Relaxed structures: Zr3Si3N8

One point defect at a time was put into Zr3Si3N8: Si vacancy; Zr vacancy. The perfect cell has 28 atoms. Its lattice was held, and the atoms relaxed.

A neutral Si vacancy in Zr3Si3N8 (R3), 28-atom cell, relaxed in PBEsol (VASP):
27
Lattice="0 -5.3035 -4.4676 4.593 -2.6518 4.4676 -4.593 -2.6518 4.4676" pbc="T T T"
N 0.231 -5.911 -0.767
Si 1.853 -5.797 -0.493
Si -1.126 -6.774 -0.418
N 4.016 -7.298 0.277
N 2.751 -7.3 0.365
N -2.425 -6.459 0.676
N 0.315 -2.216 0.848
Si -0.434 -8.846 1.848
Si 3.172 -3.9 1.809
N 0.083 -5.352 2.04
Si -3.049 -3.096 2.013
N 3.826 -5.434 2.267
N -2.047 -8.559 2.4
Zr 0.002 -3.408 2.513
N -1.912 -1.867 2.474
Zr -1.618 -6.192 2.638
Zr 1.831 -6.153 2.743
N 0.556 -7.893 2.87
N -2.601 -4.412 2.979
N 1.982 -3.727 3.007
N -1.871 -7.028 4.624
N -0.675 -3.114 4.639
N 1.829 -6.049 4.797
Zr 3.071 -4.146 4.827
Zr 0.513 -7.973 4.971
Zr -3.04 -3.388 4.956
N -0.162 -5.288 6.495

A neutral Zr vacancy in Zr3Si3N8 (R3), 28-atom cell, spin-polarized, relaxed in PBEsol (VASP):
27
Lattice="0 -5.3035 -4.4676 4.593 -2.6518 4.4676 -4.593 -2.6518 4.4676" pbc="T T T"
N 0.044 -5.347 -0.669
Si -1.097 -6.732 -0.547
Si 1.77 -5.789 -0.417
Si -0.544 -3.67 -0.375
N 0.28 -2.464 0.501
N 1.926 -7.024 0.738
N -2.291 -6.429 0.67
Si 3.369 -3.925 1.794
Si -2.804 -3.149 1.834
Si -0.468 -8.907 1.9
N -0.082 -5.055 2.271
N 3.895 -5.569 2.426
N -1.879 -1.788 2.41
N -2.13 -8.757 2.482
Zr 1.577 -6.044 2.605
Zr -1.584 -6.192 2.673
N 0.334 -7.8 2.94
N -2.692 -4.441 2.985
N 2.211 -3.853 3.024
N -0.005 -10.379 4.549
N -1.815 -7.084 4.697
N 2.37 -6.182 4.689
N -0.731 -2.942 4.751
Zr 0.332 -8.497 4.902
Zr -2.98 -3.554 4.932
Zr 2.945 -3.509 4.941
N 0.042 -5.32 6.132
